Relaxed structures: Ga2AlP2As

In Ga2AlP2As, one Ga atom in 8 (next to 1 As and 3 P) was replaced by Si, In or Pb. All runs used one cell of 24 atoms, in which the atoms and the lattice relaxed.

Ga2AlP2As (P3m1), relaxed in LDA (VASP):
{"group": "P3m1", "cell": {"a": 3.876, "c": 9.488}, "sites": [["Al", "1c", "2/3", "1/3", 0.3397], ["As", "1a", 0, 0, 0.2485], ["Ga", "1a", 0, 0, 0.9928], ["Ga", "1b", "1/3", "2/3", 0.6675], ["P", "1b", "1/3", "2/3", 0.9139], ["P", "1c", "2/3", "1/3", 0.5876]]}

Ga2AlP2As (P3m1), relaxed in rSCAN (GPAW):
{"group": "P3m1", "cell": {"a": 3.922, "c": 9.593}, "sites": [["Al", "1b", "1/3", "2/3", 0.3391], ["As", "1c", "2/3", "1/3", 0.2502], ["Ga", "1a", 0, 0, 0.6668], ["Ga", "1c", "2/3", "1/3", 0.9941], ["P", "1a", 0, 0, 0.9141], ["P", "1b", "1/3", "2/3", 0.5856]]}

Si substituting for Ga (next to 1 As and 3 P) in Ga2AlP2As (P3m1), 1 in 8, relaxed in LDA (VASP):
{"group": "P3m1", "cell": {"a": 7.764, "c": 9.42}, "sites": [["Al", "1b", "1/3", "2/3", 0.6551], ["Al", "3d", 0.3343, 0.1671, 0.6631], ["As", "1a", 0, 0, 0.7584], ["As", "3d", 0.0021, 0.501, 0.7503], ["Ga", "1c", "2/3", "1/3", 0.3359], ["Ga", "3d", 0.1648, 0.3296, 0.3324], ["Ga", "3d", 0.5019, 0.0038, 0.0069], ["P", "1b", "1/3", "2/3", 0.4045], ["P", "1c", "2/3", "1/3", 0.0876], ["P", "3d", 0.1632, 0.3263, 0.0828], ["P", "3d", 0.3316, 0.1658, 0.4139], ["Si", "1a", 0, 0, 0.0103]]}

Si substituting for Ga (next to 1 As and 3 P) in Ga2AlP2As (P3m1), 1 in 8, relaxed in rSCAN (GPAW):
{"group": "P3m1", "cell": {"a": 7.856, "c": 9.51}, "sites": [["Al", "1b", "1/3", "2/3", 0.6559], ["Al", "3d", 0.3341, 0.167, 0.664], ["As", "1a", 0, 0, 0.7585], ["As", "3d", 0.0018, 0.5009, 0.7484], ["Ga", "1c", "2/3", "1/3", 0.3364], ["Ga", "3d", 0.1648, 0.3296, 0.3327], ["Ga", "3d", 0.5017, 0.0034, 0.0058], ["P", "1b", "1/3", "2/3", 0.4062], ["P", "1c", "2/3", "1/3", 0.087], ["P", "3d", 0.1618, 0.3235, 0.0818], ["P", "3d", 0.3315, 0.1658, 0.416], ["Si", "1a", 0, 0, 0.0099]]}

In substituting for Ga (next to 1 As and 3 P) in Ga2AlP2As (P3m1), 1 in 8, relaxed in LDA (VASP):
{"group": "P3m1", "cell": {"a": 7.805, "c": 9.544}, "sites": [["Al", "1b", "1/3", "2/3", 0.6646], ["Al", "3d", 0.3377, 0.1688, 0.6573], ["As", "1a", 0, 0, 0.7338], ["As", "3d", 0.5003, 0.0006, 0.7527], ["Ga", "1c", "2/3", "1/3", 0.3289], ["Ga", "3d", 0.0004, 0.5002, 0.008], ["Ga", "3d", 0.168, 0.336, 0.3359], ["In", "1a", 0, 0, 0.0035], ["P", "1b", "1/3", "2/3", 0.4188], ["P", "1c", "2/3", "1/3", 0.0843], ["P", "3d", 0.1736, 0.3473, 0.0911], ["P", "3d", 0.3356, 0.1678, 0.4104]]}

In substituting for Ga (next to 1 As and 3 P) in Ga2AlP2As (P3m1), 1 in 8, relaxed in rSCAN (GPAW):
{"group": "P3m1", "cell": {"a": 7.895, "c": 9.647}, "sites": [["Al", "1b", "1/3", "2/3", 0.6647], ["Al", "3d", 0.3368, 0.1684, 0.6579], ["As", "1a", 0, 0, 0.734], ["As", "3d", 0.5003, 0.0006, 0.7507], ["Ga", "1c", "2/3", "1/3", 0.3299], ["Ga", "3d", 0.0005, 0.5002, 0.0065], ["Ga", "3d", 0.168, 0.336, 0.3363], ["In", "1a", 0, 0, 0.0035], ["P", "1b", "1/3", "2/3", 0.4203], ["P", "1c", "2/3", "1/3", 0.0843], ["P", "3d", 0.1732, 0.3464, 0.0906], ["P", "3d", 0.3353, 0.1677, 0.4124]]}

Pb substituting for Ga (next to 1 As and 3 P) in Ga2AlP2As (P3m1), 1 in 8, spin-polarized, relaxed in LDA (VASP):
{"group": "P3m1", "cell": {"a": 7.831, "c": 9.628}, "sites": [["Al", "1b", "1/3", "2/3", 0.6678], ["Al", "3d", 0.343, 0.1715, 0.6542], ["As", "1a", 0, 0, 0.7112], ["As", "3d", 0.5004, 0.0009, 0.7545], ["Ga", "1c", "2/3", "1/3", 0.3252], ["Ga", "3d", 0.1687, 0.3375, 0.3401], ["Ga", "3d", 0.5002, 0.0003, 0.0084], ["P", "1b", "1/3", "2/3", 0.4246], ["P", "1c", "2/3", "1/3", 0.0829], ["P", "3d", 0.18, 0.36, 0.0974], ["P", "3d", 0.3382, 0.1691, 0.4093], ["Pb", "1a", 0, 0, 0.9965]]}

Pb substituting for Ga (next to 1 As and 3 P) in Ga2AlP2As (P3m1), 1 in 8, spin-polarized, relaxed in rSCAN (GPAW):
{"group": "P3m1", "cell": {"a": 7.922, "c": 9.74}, "sites": [["Al", "1b", "1/3", "2/3", 0.6682], ["Al", "3d", 0.3416, 0.1708, 0.6545], ["As", "1a", 0, 0, 0.7108], ["As", "3d", 0.5005, 0.001, 0.7525], ["Ga", "1c", "2/3", "1/3", 0.326], ["Ga", "3d", 0.0002, 0.5001, 0.0073], ["Ga", "3d", 0.1689, 0.3377, 0.3405], ["P", "1b", "1/3", "2/3", 0.4266], ["P", "1c", "2/3", "1/3", 0.0828], ["P", "3d", 0.1793, 0.3586, 0.0971], ["P", "3d", 0.3381, 0.1691, 0.4111], ["Pb", "1a", 0, 0, 0.9964]]}
